Relaxed structures: Zr3Se

Films of Zr3Se were cut with (100) or (110) faces. Each has the bulk's composition, and bare surfaces. The in-plane lattice was held at the bulk's, and all atoms relaxed.

Zr3Se (I-4), relaxed in PBEsol:
{"group": "I-4", "cell": {"a": 10.962, "c": 5.333}, "sites": [["Se", "8g", 0.0377, 0.2094, 0.2738], ["Zr", "8g", 0.0234, 0.1373, 0.7707], ["Zr", "8g", 0.0841, 0.6047, 0.9783], ["Zr", "8g", 0.1813, 0.7175, 0.4992]]}

Zr3Se (I-4), relaxed in r2SCAN+D3(BJ):
{"group": "I-4", "cell": {"a": 11.035, "c": 5.365}, "sites": [["Se", "8g", 0.0383, 0.2092, 0.2749], ["Zr", "8g", 0.0229, 0.1374, 0.772], ["Zr", "8g", 0.084, 0.6044, 0.9768], ["Zr", "8g", 0.1808, 0.7172, 0.4983]]}

The (100) surface of Zr3Se (I-4), 11.0 Å film, relaxed in r2SCAN:
32
Lattice="5.3933 0 0 0 11.1025 0 0 0 23.4493" pbc="T T F"
Se 3.867 2.239 6.578
Zr 1.192 1.717 6.754
Zr 0.217 6.518 7.314
Zr 2.716 4.646 7.567
Zr 4.177 10.839 7.774
Zr 2.715 7.987 8.204
Se 1.492 10.561 8.269
Zr 5.382 3.516 8.639
Zr 2.675 1.953 9.352
Se 4.177 6.053 9.507
Zr 5.36 8.676 9.684
Zr 1.455 5.805 10.214
Zr 5.254 0.898 10.532
Zr 2.757 9.975 10.743
Se 1.199 3.196 11.333
Zr 3.904 4.009 11.389
Zr 3.904 7.093 12.06
Se 1.199 7.907 12.116
Zr 2.757 1.128 12.706
Zr 5.254 10.204 12.917
Zr 1.455 5.298 13.235
Zr 5.36 2.426 13.765
Se 4.177 5.049 13.942
Zr 2.675 9.149 14.097
Zr 5.382 7.586 14.81
Se 1.492 0.542 15.18
Zr 2.715 3.116 15.246
Zr 4.177 0.264 15.675
Zr 2.716 6.457 15.882
Zr 0.217 4.585 16.135
Zr 1.192 9.386 16.696
Se 3.867 8.863 16.871

The (100) surface of Zr3Se (I-4), 11.0 Å film, relaxed in PBEsol:
32
Lattice="5.3327 0 0 0 10.9623 0 0 0 23.4493" pbc="T T F"
Se 3.836 2.214 6.644
Zr 1.193 1.677 6.82
Zr 0.214 6.436 7.364
Zr 2.692 4.59 7.612
Zr 4.109 10.682 7.807
Zr 2.671 7.885 8.235
Se 1.454 10.425 8.333
Zr 5.328 3.479 8.673
Zr 2.659 1.93 9.365
Se 4.126 5.977 9.529
Zr 5.289 8.563 9.72
Zr 1.431 5.756 10.235
Zr 5.22 0.877 10.526
Zr 2.703 9.845 10.757
Se 1.195 3.151 11.325
Zr 3.874 3.959 11.38
Zr 3.874 7.003 12.069
Se 1.195 7.811 12.124
Zr 2.703 1.117 12.693
Zr 5.22 10.086 12.923
Zr 1.431 5.206 13.214
Zr 5.289 2.4 13.729
Se 4.126 4.985 13.92
Zr 2.659 9.032 14.085
Zr 5.328 7.483 14.776
Se 1.454 0.538 15.116
Zr 2.671 3.077 15.215
Zr 4.109 0.28 15.643
Zr 2.692 6.372 15.837
Zr 0.214 4.527 16.085
Zr 1.193 9.285 16.629
Se 3.836 8.749 16.805

The (100) surface of Zr3Se (I-4), 11.0 Å film, relaxed in r2SCAN+D3(BJ):
32
Lattice="5.3649 0 0 0 11.0361 0 0 0 23.4493" pbc="T T F"
Se 3.851 2.223 6.581
Zr 1.189 1.699 6.759
Zr 0.203 6.495 7.31
Zr 2.702 4.627 7.562
Zr 4.153 10.759 7.775
Zr 2.695 7.94 8.201
Se 1.48 10.5 8.295
Zr 5.356 3.502 8.641
Zr 2.665 1.942 9.354
Se 4.157 6.017 9.509
Zr 5.33 8.625 9.701
Zr 1.45 5.78 10.219
Zr 5.233 0.889 10.533
Zr 2.737 9.911 10.753
Se 1.197 3.179 11.326
Zr 3.888 3.987 11.388
Zr 3.888 7.049 12.062
Se 1.197 7.857 12.123
Zr 2.737 1.125 12.696
Zr 5.233 10.147 12.916
Zr 1.45 5.256 13.23
Zr 5.33 2.411 13.748
Se 4.157 5.019 13.941
Zr 2.665 9.094 14.096
Zr 5.356 7.534 14.808
Se 1.48 0.536 15.155
Zr 2.695 3.097 15.248
Zr 4.153 0.277 15.674
Zr 2.702 6.409 15.887
Zr 0.203 4.541 16.139
Zr 1.189 9.337 16.69
Se 3.851 8.813 16.868

The (110) surface of Zr3Se (I-4), 7.8 Å film, relaxed in r2SCAN:
16
Lattice="8.3009 0.0037 0 -1.7544 5.1 0 0 0 19.1822" pbc="T T F"
Zr 3.974 1.405 6.675
Se 1.277 1.963 6.734
Zr -0.074 4.318 6.795
Zr 7.06 0.885 7.138
Se 5.71 3.308 7.475
Zr 2.871 4.017 8.06
Zr -0.104 2.765 9.342
Zr 2.367 0.685 9.407
Zr 5.136 1.638 9.776
Zr 5.804 4.798 9.84
Zr 2.689 3.954 11.122
Se 0.887 1.649 11.707
Zr -0.441 4.008 12.044
Zr 6.58 0.903 12.387
Se 5.209 3.316 12.448
Zr 3.426 1.217 12.507

The (110) surface of Zr3Se (I-4), 7.8 Å film, relaxed in PBEsol:
16
Lattice="8.1973 0.0001 0 -1.7347 5.0427 0 0 0 19.1822" pbc="T T F"
Zr 3.911 1.339 6.687
Se 1.255 1.946 6.82
Zr -0.12 4.263 6.856
Zr 6.944 0.891 7.161
Se 5.578 3.273 7.476
Zr 2.825 3.938 8.081
Zr 2.334 0.692 9.415
Zr -0.106 2.717 9.367
Zr 5.064 1.631 9.767
Zr 5.742 4.729 9.815
Zr 2.68 3.888 11.101
Se 0.919 1.67 11.706
Zr -0.427 3.995 12.021
Zr 6.536 0.913 12.326
Se 5.143 3.283 12.363
Zr 3.423 1.172 12.495

The (110) surface of Zr3Se (I-4), 7.8 Å film, relaxed in r2SCAN+D3(BJ):
16
Lattice="8.2519 0.0019 0 -1.7451 5.0731 0 0 0 19.1822" pbc="T T F"
Zr 3.962 1.395 6.657
Se 1.277 1.955 6.739
Zr -0.078 4.295 6.791
Zr 7.02 0.878 7.137
Se 5.676 3.286 7.492
Zr 2.856 3.99 8.067
Zr -0.108 2.755 9.341
Zr 2.35 0.69 9.401
Zr 5.102 1.637 9.782
Zr 5.769 4.777 9.842
Zr 2.673 3.927 11.115
Se 0.883 1.637 11.69
Zr -0.441 3.985 12.045
Zr 6.544 0.899 12.391
Se 5.17 3.294 12.443
Zr 3.398 1.2 12.525
